Relaxed structures: TiBiO3

In TiBiO3, every Ti atom was replaced by Al, Fe or Ru. Each began in the structure of TiBiO3, and the atoms and the lattice relaxed within its symmetry.

TiBiO3 (Pm-3m), unstable to distortion according to a learned potential, relaxed in LDA (SIESTA):
{"group": "Pm-3m", "cell": {"a": 3.902}, "sites": [["Bi", "1a", 0, 0, 0], ["O", "3c", 0, 0.5, 0.5], ["Ti", "1b", 0.5, 0.5, 0.5]]}

FeBiO3 (Pm-3m), spin-polarized, unstable to distortion according to a learned potential, relaxed in r2SCAN (our DFT code):
{"group": "Pm-3m", "cell": {"a": 3.866}, "sites": [["Bi", "1a", 0, 0, 0], ["Fe", "1b", 0.5, 0.5, 0.5], ["O", "3c", 0, 0.5, 0.5]]}

FeBiO3 (Pm-3m), spin-polarized, unstable to distortion according to a learned potential, relaxed in LDA (SIESTA) (doubtful):
{"group": "Pm-3m", "cell": {"a": 3.777}, "sites": [["Bi", "1a", 0, 0, 0], ["Fe", "1b", 0.5, 0.5, 0.5], ["O", "3c", 0, 0.5, 0.5]]}

RuBiO3 (Pm-3m), spin-polarized, unstable to distortion according to a learned potential, relaxed in LDA (SIESTA):
{"group": "Pm-3m", "cell": {"a": 3.915}, "sites": [["Bi", "1a", 0, 0, 0], ["O", "3c", 0, 0.5, 0.5], ["Ru", "1b", 0.5, 0.5, 0.5]]}

AlBiO3 (Pm-3m), held on the lattice of TiBiO3, relaxed in r2SCAN (our DFT code):
{"group": "Pm-3m", "cell": {"a": 3.938}, "sites": [["Al", "1b", 0.5, 0.5, 0.5], ["Bi", "1a", 0, 0, 0], ["O", "3c", 0, 0.5, 0.5]]}

AlBiO3 (Pm-3m), held on the lattice of TiBiO3, relaxed in LDA (SIESTA):
{"group": "Pm-3m", "cell": {"a": 3.902}, "sites": [["Al", "1b", 0.5, 0.5, 0.5], ["Bi", "1a", 0, 0, 0], ["O", "3c", 0, 0.5, 0.5]]}
